Relaxed structures: ZrNbCN

In ZrNbCN, every N atom was replaced by B or O. Each began in the structure of ZrNbCN, and the atoms and the lattice relaxed within its symmetry.

ZrNbCN (P4/mmm), relaxed in WC (Quantum ESPRESSO):
{"group": "P4/mmm", "cell": {"a": 3.181, "c": 4.543}, "sites": [["C", "1d", 0.5, 0.5, 0.5], ["N", "1a", 0, 0, 0], ["Nb", "1b", 0, 0, 0.5], ["Zr", "1c", 0.5, 0.5, 0]]}

ZrNbCN (P4/mmm), relaxed in SCAN+rVV10 (VASP):
{"group": "P4/mmm", "cell": {"a": 3.19, "c": 4.561}, "sites": [["C", "1d", 0.5, 0.5, 0.5], ["N", "1a", 0, 0, 0], ["Nb", "1b", 0, 0, 0.5], ["Zr", "1c", 0.5, 0.5, 0]]}

ZrNbCB (P4/mmm), relaxed in WC (Quantum ESPRESSO):
{"group": "P4/mmm", "cell": {"a": 3.281, "c": 4.606}, "sites": [["B", "1a", 0, 0, 0], ["C", "1d", 0.5, 0.5, 0.5], ["Nb", "1b", 0, 0, 0.5], ["Zr", "1c", 0.5, 0.5, 0]]}

ZrNbCB (P4/mmm), relaxed in r2SCAN (our DFT code):
{"group": "P4/mmm", "cell": {"a": 3.307, "c": 4.629}, "sites": [["B", "1a", 0, 0, 0], ["C", "1d", 0.5, 0.5, 0.5], ["Nb", "1b", 0, 0, 0.5], ["Zr", "1c", 0.5, 0.5, 0]]}

ZrNbCB (P4/mmm), relaxed in SCAN+rVV10 (VASP):
{"group": "P4/mmm", "cell": {"a": 3.297, "c": 4.618}, "sites": [["B", "1a", 0, 0, 0], ["C", "1d", 0.5, 0.5, 0.5], ["Nb", "1b", 0, 0, 0.5], ["Zr", "1c", 0.5, 0.5, 0]]}

ZrNbCO (P4/mmm), relaxed in WC (Quantum ESPRESSO):
{"group": "P4/mmm", "cell": {"a": 3.169, "c": 4.578}, "sites": [["C", "1d", 0.5, 0.5, 0.5], ["Nb", "1b", 0, 0, 0.5], ["O", "1a", 0, 0, 0], ["Zr", "1c", 0.5, 0.5, 0]]}

ZrNbCO (P4/mmm), relaxed in r2SCAN (our DFT code):
{"group": "P4/mmm", "cell": {"a": 3.186, "c": 4.608}, "sites": [["C", "1d", 0.5, 0.5, 0.5], ["Nb", "1b", 0, 0, 0.5], ["O", "1a", 0, 0, 0], ["Zr", "1c", 0.5, 0.5, 0]]}

ZrNbCO (P4/mmm), relaxed in SCAN+rVV10 (VASP):
{"group": "P4/mmm", "cell": {"a": 3.178, "c": 4.597}, "sites": [["C", "1d", 0.5, 0.5, 0.5], ["Nb", "1b", 0, 0, 0.5], ["O", "1a", 0, 0, 0], ["Zr", "1c", 0.5, 0.5, 0]]}

ZrNbCO (P4/mmm), held on the lattice of ZrNbCN, relaxed in PBEsol (our DFT code):
{"group": "P4/mmm", "cell": {"a": 3.176, "c": 4.533}, "sites": [["C", "1d", 0.5, 0.5, 0.5], ["Nb", "1b", 0, 0, 0.5], ["O", "1a", 0, 0, 0], ["Zr", "1c", 0.5, 0.5, 0]]}

ZrNbCO (P4/mmm), held on the lattice of ZrNbCN, relaxed in WC (Quantum ESPRESSO):
{"group": "P4/mmm", "cell": {"a": 3.181, "c": 4.543}, "sites": [["C", "1d", 0.5, 0.5, 0.5], ["Nb", "1b", 0, 0, 0.5], ["O", "1a", 0, 0, 0], ["Zr", "1c", 0.5, 0.5, 0]]}

ZrNbCO (P4/mmm), held on the lattice of ZrNbCN, relaxed in r2SCAN (our DFT code):
{"group": "P4/mmm", "cell": {"a": 3.197, "c": 4.575}, "sites": [["C", "1d", 0.5, 0.5, 0.5], ["Nb", "1b", 0, 0, 0.5], ["O", "1a", 0, 0, 0], ["Zr", "1c", 0.5, 0.5, 0]]}

ZrNbCO (P4/mmm), held on the lattice of ZrNbCN, relaxed in SCAN+rVV10 (VASP):
{"group": "P4/mmm", "cell": {"a": 3.19, "c": 4.561}, "sites": [["C", "1d", 0.5, 0.5, 0.5], ["Nb", "1b", 0, 0, 0.5], ["O", "1a", 0, 0, 0], ["Zr", "1c", 0.5, 0.5, 0]]}
